Relaxed structures: TiBr2I

In TiBr2I, one Ti atom in 8 was replaced by Ni, Zr or Sn. All runs used one cell of 32 atoms, in which the atoms and the lattice relaxed.

TiBr2I (Cmcm), spin-polarized, relaxed in rVV10:
{"group": "Cmcm", "cell": {"a": 11.431, "b": 7.04, "c": 6.102}, "sites": [["Br", "8g", 0.1604, 0.1447, 0.75], ["I", "4c", 0, 0.3345, 0.25], ["Ti", "4a", 0, 0, 0]]}

Ni substituting for Ti in TiBr2I (Cmcm), 1 in 8, spin-polarized, relaxed in rVV10:
{"group": "P2/m", "cell": {"a": 9.303, "b": 11.379, "c": 9.327, "beta": 97.14}, "sites": [["Br", "4o", 0.0585, 0.1563, 0.198], ["Br", "4o", 0.1973, 0.3398, 0.5528], ["Br", "4o", 0.3028, 0.3396, 0.9466], ["Br", "4o", 0.4499, 0.1609, 0.305], ["I", "2m", 0.2087, 0, 0.5468], ["I", "2m", 0.2922, 0, 0.9651], ["I", "2n", 0.0426, 0.5, 0.2077], ["I", "2n", 0.4568, 0.5, 0.2923], ["Ni", "1a", 0, 0, 0], ["Ti", "1e", 0.5, 0.5, 0], ["Ti", "1f", 0, 0.5, 0.5], ["Ti", "1g", 0.5, 0, 0.5], ["Ti", "2m", 0.2541, 0, 0.2565], ["Ti", "2n", 0.2498, 0.5, 0.7504]]}

Sn substituting for Ti in TiBr2I (Cmcm), 1 in 8, spin-polarized, relaxed in rVV10:
{"group": "P2/m", "cell": {"a": 9.399, "b": 11.414, "c": 9.623, "beta": 94.1}, "sites": [["Br", "4o", 0.0569, 0.3434, 0.695], ["Br", "4o", 0.2361, 0.1622, 0.0846], ["Br", "4o", 0.3104, 0.1611, 0.4554], ["Br", "4o", 0.4496, 0.342, 0.8071], ["I", "2m", 0.0178, 0, 0.6836], ["I", "2m", 0.4348, 0, 0.7804], ["I", "2n", 0.2071, 0.5, 0.0414], ["I", "2n", 0.2951, 0.5, 0.4653], ["Sn", "1a", 0, 0, 0], ["Ti", "1e", 0.5, 0.5, 0], ["Ti", "1f", 0, 0.5, 0.5], ["Ti", "1g", 0.5, 0, 0.5], ["Ti", "2m", 0.2784, 0, 0.2695], ["Ti", "2n", 0.2566, 0.5, 0.7568]]}
